Relaxed structures: Ti2TaNbCo12

In Ti2TaNbCo12, one Ti atom in 4 was replaced by Mn, Mo or Ag. All runs used one cell of 32 atoms, in which the atoms and the lattice relaxed.

Ti2TaNbCo12 (P4/mmm), relaxed in PBEsol:
{"group": "P4/mmm", "cell": {"a": 7.118, "c": 3.556}, "sites": [["Co", "4j", 0.2501, 0.2501, 0], ["Co", "4m", 0, 0.2534, 0.5], ["Co", "4o", 0.2467, 0.5, 0.5], ["Nb", "1c", 0.5, 0.5, 0], ["Ta", "1a", 0, 0, 0], ["Ti", "2f", 0, 0.5, 0]]}

Mn substituting for Ti in Ti2TaNbCo12 (P4/mmm), 1 in 4, relaxed in PBEsol:
{"group": "Pmmm", "cell": {"a": 7.077, "b": 7.098, "c": 7.099}, "sites": [["Co", "4u", 0, 0.2428, 0.2573], ["Co", "4v", 0.5, 0.2491, 0.2514], ["Co", "4w", 0.2439, 0, 0.2595], ["Co", "4x", 0.249, 0.5, 0.2478], ["Co", "4y", 0.2489, 0.2526, 0], ["Co", "4z", 0.2438, 0.2403, 0.5], ["Mn", "1c", 0, 0, 0.5], ["Nb", "1g", 0, 0.5, 0.5], ["Nb", "1h", 0.5, 0.5, 0.5], ["Ta", "1a", 0, 0, 0], ["Ta", "1b", 0.5, 0, 0], ["Ti", "1d", 0.5, 0, 0.5], ["Ti", "1e", 0, 0.5, 0], ["Ti", "1f", 0.5, 0.5, 0]]}

Mn substituting for Ti in Ti2TaNbCo12 (P4/mmm), 1 in 4, relaxed in r2SCAN:
{"group": "Pmmm", "cell": {"a": 7.104, "b": 7.121, "c": 7.121}, "sites": [["Co", "4u", 0, 0.2429, 0.2571], ["Co", "4v", 0.5, 0.2489, 0.2513], ["Co", "4w", 0.244, 0, 0.2591], ["Co", "4x", 0.2489, 0.5, 0.2479], ["Co", "4y", 0.2489, 0.2522, 0], ["Co", "4z", 0.2437, 0.2404, 0.5], ["Mn", "1c", 0, 0, 0.5], ["Nb", "1g", 0, 0.5, 0.5], ["Nb", "1h", 0.5, 0.5, 0.5], ["Ta", "1a", 0, 0, 0], ["Ta", "1b", 0.5, 0, 0], ["Ti", "1d", 0.5, 0, 0.5], ["Ti", "1e", 0, 0.5, 0], ["Ti", "1f", 0.5, 0.5, 0]]}

Mo substituting for Ti in Ti2TaNbCo12 (P4/mmm), 1 in 4, relaxed in PBEsol:
{"group": "Pmmm", "cell": {"a": 7.113, "b": 7.122, "c": 7.123}, "sites": [["Co", "4u", 0, 0.2488, 0.2514], ["Co", "4v", 0.5, 0.2498, 0.2506], ["Co", "4w", 0.2491, 0, 0.2542], ["Co", "4x", 0.2497, 0.5, 0.2472], ["Co", "4y", 0.2497, 0.253, 0], ["Co", "4z", 0.2491, 0.2459, 0.5], ["Mo", "1c", 0, 0, 0.5], ["Nb", "1g", 0, 0.5, 0.5], ["Nb", "1h", 0.5, 0.5, 0.5], ["Ta", "1a", 0, 0, 0], ["Ta", "1b", 0.5, 0, 0], ["Ti", "1d", 0.5, 0, 0.5], ["Ti", "1e", 0, 0.5, 0], ["Ti", "1f", 0.5, 0.5, 0]]}

Mo substituting for Ti in Ti2TaNbCo12 (P4/mmm), 1 in 4, relaxed in r2SCAN:
{"group": "Pmmm", "cell": {"a": 7.139, "b": 7.147, "c": 7.149}, "sites": [["Co", "4u", 0, 0.2486, 0.2513], ["Co", "4v", 0.5, 0.2496, 0.2504], ["Co", "4w", 0.249, 0, 0.254], ["Co", "4x", 0.2497, 0.5, 0.2473], ["Co", "4y", 0.2497, 0.2526, 0], ["Co", "4z", 0.249, 0.2458, 0.5], ["Mo", "1c", 0, 0, 0.5], ["Nb", "1g", 0, 0.5, 0.5], ["Nb", "1h", 0.5, 0.5, 0.5], ["Ta", "1a", 0, 0, 0], ["Ta", "1b", 0.5, 0, 0], ["Ti", "1d", 0.5, 0, 0.5], ["Ti", "1e", 0, 0.5, 0], ["Ti", "1f", 0.5, 0.5, 0]]}

Ag substituting for Ti in Ti2TaNbCo12 (P4/mmm), 1 in 4, spin-polarized, relaxed in PBEsol:
{"group": "Pmmm", "cell": {"a": 7.171, "b": 7.174, "c": 7.179}, "sites": [["Ag", "1c", 0, 0, 0.5], ["Co", "4u", 0, 0.252, 0.2481], ["Co", "4v", 0.5, 0.2501, 0.25], ["Co", "4w", 0.252, 0, 0.2522], ["Co", "4x", 0.2498, 0.5, 0.2462], ["Co", "4y", 0.2498, 0.2538, 0], ["Co", "4z", 0.2522, 0.2479, 0.5], ["Nb", "1g", 0, 0.5, 0.5], ["Nb", "1h", 0.5, 0.5, 0.5], ["Ta", "1a", 0, 0, 0], ["Ta", "1b", 0.5, 0, 0], ["Ti", "1d", 0.5, 0, 0.5], ["Ti", "1e", 0, 0.5, 0], ["Ti", "1f", 0.5, 0.5, 0]]}

Ag substituting for Ti in Ti2TaNbCo12 (P4/mmm), 1 in 4, spin-polarized, relaxed in r2SCAN:
{"group": "Pmmm", "cell": {"a": 7.17, "b": 7.264, "c": 7.27}, "sites": [["Ag", "1c", 0, 0, 0.5], ["Co", "4u", 0, 0.2507, 0.2491], ["Co", "4v", 0.5, 0.2487, 0.2511], ["Co", "4w", 0.2521, 0, 0.2527], ["Co", "4x", 0.2492, 0.5, 0.248], ["Co", "4y", 0.2492, 0.2519, 0], ["Co", "4z", 0.2522, 0.2471, 0.5], ["Nb", "1g", 0, 0.5, 0.5], ["Nb", "1h", 0.5, 0.5, 0.5], ["Ta", "1a", 0, 0, 0], ["Ta", "1b", 0.5, 0, 0], ["Ti", "1d", 0.5, 0, 0.5], ["Ti", "1e", 0, 0.5, 0], ["Ti", "1f", 0.5, 0.5, 0]]}
